Ge4Sn (Imm2)

This crystal was built from Ge4Si (Imm2; itself made from Ge by substitution) by replacing Si by Sn.

Method
The geometry is from PBEsol (our DFT code, 420 eV cutoff) under symmetry constraints. Values from the machine-learned potential PET-MAD-S 1.6, r2SCAN (our DFT code) and PBE (VASP) follow a separate relaxation.

Computing times, on virtual CPUs of a shared Intel Xeon (Granite Rapids) server
Method | k-points | One run
PBEsol (our DFT code) | 7×7×7 | 3.9 min on 2 CPUs
PBE (VASP) | 7×7×7 | not given
r2SCAN (our DFT code) | 7×7×7 | 2.9 min on 2 CPUs
PET-MAD-S 1.6 | n/a | under 1 s on 1 CPU
One run is the wall time to compute the 10-atom cell from scratch, at fixed geometry with those k-points, plus any analysis of its bands, orbitals and charges, which differs between methods.

The density of states is a broadened average over interpolated bands, and can be 20% or more from the value at the Fermi level itself.

Structure
Orthorhombic, Imm2 (No. 44), with a = 4.135 Å, b = 20.735 Å, c = 5.845 Å
Sn 4d (0, 0.3027, 0.749)
Ge 2a (0, 0, 0.013), 2b (1/2, 0, 0.253), 4d (0, 0.4062, 0.013), 4d (0, 0.0938, 0.751), 4d (0, 0.1933, 0.978)

Properties
Method | Formation energy (eV/atom) | Volume per atom (Å³) | Bulk modulus (GPa) | Density of states within 0.4 eV of E_F (states/eV per atom)
PBEsol | 0.030 | 25.06 | n/a | 0.07
PET-MAD-S 1.6 | 0.030 | 25.35 | 55 | n/a
r2SCAN | n/a | 25.13 | n/a | 0.03
PBE | 0.027 | 26.47 | n/a | 0.08

It has no band gap in PBEsol, and the states at the Fermi level are mainly Ge p and Ge s.

Stability
At 0 K, PBEsol finds no imaginary vibration at the zone centre. In PBEsol it is unstable against its elements.